Orthorhombic Y2SbVO7 from first principles

The starting structure is that of Y2FeSbO7 (Imma), with Fe replaced by V.

Method
VASP relaxed the atoms and the lattice in PBE+U, with PBE PAW potentials (O, V_pv, Y_sv, Sb), a 520 eV cutoff, Gaussian smearing of 0.05 eV, U = 3.25 eV on V d and 4×4×4 k-points along the computed cell's own vectors. r2SCAN was run once at that geometry, with no U, from the same starting spins. The spins are collinear and spin–orbit coupling is left out, so no moment has an orbital part. An atom's moment is the part within a sphere round it, so the atoms' moments needn't add up to the cell's. In a test, such moments on V to Ni lay typically 0.2 to 0.4 μB from measured ordered moments. In a test, a search of spin orders like the one below ended with antiparallel spins for three in four known antiferromagnets, and with parallel ones for seven in eight ferromagnets.

Computing times, on virtual CPUs of a shared server
Method | k-points | Work | Runs | Total CPU time
PBE+U (VASP) | 4×4×4 | 1 cell of 22 atoms, relaxed | 5 | 3.5 h
r2SCAN (VASP) | 4×4×4 | 1 cell of 22 atoms, fixed geometry | 1 | 1.7 h
A total includes any relaxation, mostly from another method's geometry, and further runs for band edges, spin states, other properties or references, whose cells and meshes can differ.

The PBE+U formation energy is against the pure elements, each relaxed by the same method but with no U on V. It includes the fitted corrections of Wang et al. (2021) that the Materials Project uses: −0.687 eV for each O and −1.700 eV for each V. In a test on known compounds, such values lay typically 0.05 eV per atom from measured enthalpies, and over 0.18 in one case of ten. It doesn't show whether the crystal is stable against other compounds.

Structure
The crystal is orthorhombic (Imma). Its 22-atom cell in fractional coordinates:
a, b, c = 7.3, 7.3, 7.3 Å; α, β, γ = 120.36°, 119.28°, 90.31°
O 0.3296 0.5796 0.75
O 0.9079 0.1579 0.75
O 0.3396 0.1689 0.7608
O 0.9081 0.5788 0.7392
O 0.3396 0.5788 0.1708
O 0.9081 0.1689 0.3292
O 0.6704 0.4204 0.25
O 0.0921 0.8421 0.25
O 0.6604 0.8311 0.2392
O 0.0919 0.4212 0.2608
O 0.6604 0.4212 0.8292
O 0.0919 0.8311 0.6708
O 0.6226 0.8726 0.75
O 0.3774 0.1274 0.25
V 0 0.5 0
V 0 0 0.5
Y 0.5 0 0
Y 0.5 0.5 0.5
Y 0.5 0 0.5
Y 0 0 0
Sb 0 0.5 0.5
Sb 0.5 0.5 0

Spin moments in μB, in the same order of atoms:
PBE+U: 0.00 0.00 0.01 −0.01 −0.01 0.01 0.00 0.00 0.01 −0.01 −0.01 0.01 0.00 0.00 1.88 −1.88 −0.01 0.01 0.00 0.00 0.00 0.00
r2SCAN: 0.00 0.00 0.00 0.00 0.00 0.00 0.00 0.00 0.00 0.00 0.00 0.00 0.00 0.00 1.82 −1.82 −0.01 0.01 0.00 0.00 0.00 0.00

Results
Property | Method and value
Net spin moment of the 22-atom cell | PBE+U gives 0.00 μB, r2SCAN gives 0.00 μB
Formation energy | PBE+U gives −3.094 eV/atom
Volume | PBE+U gives 12.54 Å³ per atom

In PBE+U the state given has antiparallel spins that cancel, and a gap at the computed k-points. Its spins started with sizes of 3 μB on V. The crystal was first relaxed from a start with parallel spins, and one other pattern of signs was then tried at that geometry. That lay 8 meV per atom of V below the first state, so it was relaxed in its turn and is the one given. The first had parallel spins, with a net moment of 4.00 μB for this cell. So small a difference leaves the true order open. The relaxation kept the symmetry of the atoms and their starting spins. Any distortions of under 0.02 Å were then averaged out.